Relaxed structures: PbGeSi14

A uniaxial stress strained PbGeSi14 along [001]. Positive strain is tensile. The atoms and the rest of the lattice relaxed, so that the only stress is the imposed one.

PbGeSi14 (P-42m), -0.8% uniaxial strain along [001], relaxed in PBE (GPAW):
{"group": "P-42m", "cell": {"a": 5.591, "c": 11.067}, "sites": [["Ge", "1a", 0, 0, 0], ["Pb", "1c", 0, 0, 0.5], ["Si", "1b", 0.5, 0.5, 0.5], ["Si", "1d", 0.5, 0.5, 0], ["Si", "4m", 0, 0.5, 0.2448], ["Si", "4n", 0.2504, 0.2504, 0.1239], ["Si", "4n", 0.2677, 0.2677, 0.6355]]}

PbGeSi14 (P-42m), +0.8% uniaxial strain along [001], relaxed in PBE (GPAW):
{"group": "P-42m", "cell": {"a": 5.566, "c": 11.245}, "sites": [["Ge", "1a", 0, 0, 0], ["Pb", "1c", 0, 0, 0.5], ["Si", "1b", 0.5, 0.5, 0.5], ["Si", "1d", 0.5, 0.5, 0], ["Si", "4m", 0, 0.5, 0.2448], ["Si", "4n", 0.2505, 0.2505, 0.1239], ["Si", "4n", 0.2677, 0.2677, 0.6354]]}

PbGeSi14 (P-42m), +1.6% uniaxial strain along [001], relaxed in PBE (GPAW):
{"group": "P-42m", "cell": {"a": 5.554, "c": 11.334}, "sites": [["Ge", "1a", 0, 0, 0], ["Pb", "1c", 0, 0, 0.5], ["Si", "1b", 0.5, 0.5, 0.5], ["Si", "1d", 0.5, 0.5, 0], ["Si", "4m", 0, 0.5, 0.2449], ["Si", "4n", 0.2505, 0.2505, 0.1239], ["Si", "4n", 0.2677, 0.2677, 0.6354]]}

PbGeSi14 (P-42m), +1.6% uniaxial strain along [001], other dimensions held, relaxed in PBE (GPAW):
{"group": "P-42m", "cell": {"a": 5.578, "c": 11.334}, "sites": [["Ge", "1a", 0, 0, 0], ["Pb", "1c", 0, 0, 0.5], ["Si", "1b", 0.5, 0.5, 0.5], ["Si", "1d", 0.5, 0.5, 0], ["Si", "4m", 0, 0.5, 0.2449], ["Si", "4n", 0.2504, 0.2504, 0.1239], ["Si", "4n", 0.2676, 0.2676, 0.6353]]}
